Relaxed structures: InGaO3

The amount of Pb in InGaO3 was varied, by putting it in place of one Ga atom in cells of 40 and 20 atoms. In each cell the atoms and the lattice relaxed.

Pb substituting for Ga in InGaO3 (R-3), 12.5% Pb, relaxed in PBEsol (VASP):
{"group": "R3", "cell": {"a": 10.628, "c": 14.191}, "sites": [["Ga", "3a", 0, 0, 0.3522], ["Ga", "9b", 0.1669, 0.3343, 0.9815], ["Ga", "9b", 0.1702, 0.8268, 0.6846], ["In", "3a", 0, 0, 0.1392], ["In", "3a", 0, 0, 0.8634], ["In", "9b", 0.0079, 0.5014, 0.8598], ["In", "9b", 0.1666, 0.8304, 0.4694], ["O", "9b", 0.0126, 0.6533, 0.7444], ["O", "9b", 0.0129, 0.188, 0.0785], ["O", "9b", 0.0203, 0.1664, 0.75], ["O", "9b", 0.0226, 0.3435, 0.5903], ["O", "9b", 0.0247, 0.8212, 0.5849], ["O", "9b", 0.1542, 0.1401, 0.2557], ["O", "9b", 0.1572, 0.6752, 0.5893], ["O", "9b", 0.1774, 0.0224, 0.4141], ["Pb", "3a", 0, 0, 0.6377]]}

Pb substituting for Ga in InGaO3 (R-3), 25% Pb, spin-polarized, relaxed in PBEsol (VASP):
20
Lattice="2.6889 4.6574 0 2.6889 -4.6574 0 0 -3.1049 -9.4993" pbc="T T T"
Ga 2.689 -4.657 -9.16
O 3.394 -3.061 -8.26
O 1.03 -1.409 -8.26
O 3.642 -0.188 -8.26
In 2.689 1.552 -7.497
In 2.689 -1.552 -6.688
O 1.606 -3.2 -5.845
O 4.658 -1.666 -5.845
O 1.803 0.209 -5.845
Ga 2.689 -4.657 -5.075
Ga 2.689 1.552 -4.519
O 3.602 -3.309 -3.659
O 0.711 -1.465 -3.659
O 3.754 0.117 -3.659
In 2.689 -1.552 -2.822
In 2.689 -4.657 -2.122
O 2.094 -2.911 -1.129
O 4.163 -1.388 -1.129
O 1.809 -0.358 -1.129
Pb 2.689 1.552 -0.434
